Relaxed structures: Ba3Sr3Pb2SbGe3

Biaxial strain was applied to Ba3Sr3Pb2SbGe3 in the (010) plane. Positive strain is tensile. Indices refer to the conventional cell of the ordered crystal (C2). The atoms and the rest of the lattice relaxed, so that the only stress is the imposed one.

Ba3Sr3Pb2SbGe3 (C2), -2% biaxial strain in the (010) plane, relaxed in r2SCAN:
{"group": "C2", "cell": {"a": 10.104, "b": 12.427, "c": 6.636, "beta": 102.16}, "sites": [["Ba", "2b", 0, 0.3351, 0.5], ["Ba", "4c", 0.164, 0.8334, 0.8307], ["Ge", "2a", 0, 0.2711, 0], ["Ge", "4c", 0.1682, 0.7664, 0.3338], ["Pb", "4c", 0.1657, 0.1197, 0.8378], ["Sb", "2b", 0, 0.6209, 0.5], ["Sr", "2a", 0, 0.5599, 0], ["Sr", "4c", 0.1691, 0.0646, 0.3389]]}

Ba3Sr3Pb2SbGe3 (C2), -2% biaxial strain in the (010) plane, relaxed in PBEsol:
{"group": "C2", "cell": {"a": 9.934, "b": 12.292, "c": 6.533, "beta": 101.97}, "sites": [["Ba", "2b", 0, 0.3366, 0.5], ["Ba", "4c", 0.1641, 0.8347, 0.8315], ["Ge", "2a", 0, 0.2726, 0], ["Ge", "4c", 0.1683, 0.7678, 0.3341], ["Pb", "4c", 0.165, 0.1197, 0.8371], ["Sb", "2b", 0, 0.623, 0.5], ["Sr", "2a", 0, 0.5576, 0], ["Sr", "4c", 0.1696, 0.0604, 0.3388]]}

Ba3Sr3Pb2SbGe3 (C2), -1% biaxial strain in the (010) plane, relaxed in r2SCAN:
{"group": "C2", "cell": {"a": 10.207, "b": 12.341, "c": 6.703, "beta": 102.16}, "sites": [["Ba", "2b", 0, 0.3342, 0.5], ["Ba", "4c", 0.1641, 0.8326, 0.8305], ["Ge", "2a", 0, 0.2718, 0], ["Ge", "4c", 0.168, 0.7671, 0.3338], ["Pb", "4c", 0.1657, 0.1197, 0.838], ["Sb", "2b", 0, 0.621, 0.5], ["Sr", "2a", 0, 0.5599, 0], ["Sr", "4c", 0.169, 0.0647, 0.339]]}

Ba3Sr3Pb2SbGe3 (C2), -1% biaxial strain in the (010) plane, relaxed in PBEsol:
{"group": "C2", "cell": {"a": 10.035, "b": 12.213, "c": 6.6, "beta": 101.97}, "sites": [["Ba", "2b", 0, 0.3357, 0.5], ["Ba", "4c", 0.1642, 0.8338, 0.8312], ["Ge", "2a", 0, 0.2733, 0], ["Ge", "4c", 0.1682, 0.7682, 0.3341], ["Pb", "4c", 0.1651, 0.1197, 0.8373], ["Sb", "2b", 0, 0.6228, 0.5], ["Sr", "2a", 0, 0.5581, 0], ["Sr", "4c", 0.1695, 0.061, 0.3389]]}

Ba3Sr3Pb2SbGe3 (C2), +1% biaxial strain in the (010) plane, relaxed in r2SCAN:
{"group": "C2", "cell": {"a": 10.413, "b": 12.186, "c": 6.839, "beta": 102.16}, "sites": [["Ba", "2b", 0, 0.3325, 0.5], ["Ba", "4c", 0.164, 0.831, 0.8302], ["Ge", "2a", 0, 0.2733, 0], ["Ge", "4c", 0.1679, 0.768, 0.3334], ["Pb", "4c", 0.1655, 0.1199, 0.8385], ["Sb", "2b", 0, 0.6217, 0.5], ["Sr", "2a", 0, 0.5602, 0], ["Sr", "4c", 0.169, 0.0647, 0.3394]]}

Ba3Sr3Pb2SbGe3 (C2), +1% biaxial strain in the (010) plane, relaxed in PBEsol:
{"group": "C2", "cell": {"a": 10.238, "b": 12.06, "c": 6.733, "beta": 101.97}, "sites": [["Ba", "2b", 0, 0.3339, 0.5], ["Ba", "4c", 0.1642, 0.832, 0.8307], ["Ge", "2a", 0, 0.2744, 0], ["Ge", "4c", 0.1677, 0.7691, 0.3338], ["Pb", "4c", 0.1652, 0.1198, 0.8376], ["Sb", "2b", 0, 0.6228, 0.5], ["Sr", "2a", 0, 0.5588, 0], ["Sr", "4c", 0.1693, 0.0618, 0.3391]]}

Ba3Sr3Pb2SbGe3 (C2), +2% biaxial strain in the (010) plane, relaxed in r2SCAN:
{"group": "C2", "cell": {"a": 10.516, "b": 12.108, "c": 6.906, "beta": 102.16}, "sites": [["Ba", "2b", 0, 0.3317, 0.5], ["Ba", "4c", 0.164, 0.8303, 0.8301], ["Ge", "2a", 0, 0.2741, 0], ["Ge", "4c", 0.168, 0.7682, 0.3331], ["Pb", "4c", 0.1652, 0.1202, 0.8388], ["Sb", "2b", 0, 0.6225, 0.5], ["Sr", "2a", 0, 0.5604, 0], ["Sr", "4c", 0.1689, 0.0645, 0.3395]]}

Ba3Sr3Pb2SbGe3 (C2), +2% biaxial strain in the (010) plane, relaxed in PBEsol:
{"group": "C2", "cell": {"a": 10.34, "b": 11.985, "c": 6.8, "beta": 101.97}, "sites": [["Ba", "2b", 0, 0.3331, 0.5], ["Ba", "4c", 0.1642, 0.8311, 0.8304], ["Ge", "2a", 0, 0.2749, 0], ["Ge", "4c", 0.1676, 0.7694, 0.3336], ["Pb", "4c", 0.1652, 0.12, 0.8378], ["Sb", "2b", 0, 0.6232, 0.5], ["Sr", "2a", 0, 0.5591, 0], ["Sr", "4c", 0.1693, 0.062, 0.3392]]}

Ba3Sr3Pb2SbGe3 (C2), +2% biaxial strain in the (010) plane, other dimensions held, relaxed in r2SCAN:
{"group": "C2", "cell": {"a": 10.516, "b": 12.264, "c": 6.906, "beta": 102.16}, "sites": [["Ba", "2b", 0, 0.332, 0.5], ["Ba", "4c", 0.1637, 0.8304, 0.83], ["Ge", "2a", 0, 0.2731, 0], ["Ge", "4c", 0.1679, 0.7671, 0.3333], ["Pb", "4c", 0.1653, 0.1202, 0.8389], ["Sb", "2b", 0, 0.6221, 0.5], ["Sr", "2a", 0, 0.561, 0], ["Sr", "4c", 0.169, 0.0658, 0.3396]]}

Ba3Sr3Pb2SbGe3 (C2), +2% biaxial strain in the (010) plane, other dimensions held, relaxed in PBEsol:
{"group": "C2", "cell": {"a": 10.34, "b": 12.136, "c": 6.8, "beta": 101.97}, "sites": [["Ba", "2b", 0, "1/3", 0.5], ["Ba", "4c", 0.164, 0.8314, 0.8304], ["Ge", "2a", 0, 0.2741, 0], ["Ge", "4c", 0.1677, 0.7683, 0.3337], ["Pb", "4c", 0.1651, 0.1201, 0.838], ["Sb", "2b", 0, 0.623, 0.5], ["Sr", "2a", 0, 0.5595, 0], ["Sr", "4c", 0.1694, 0.0629, 0.3393]]}
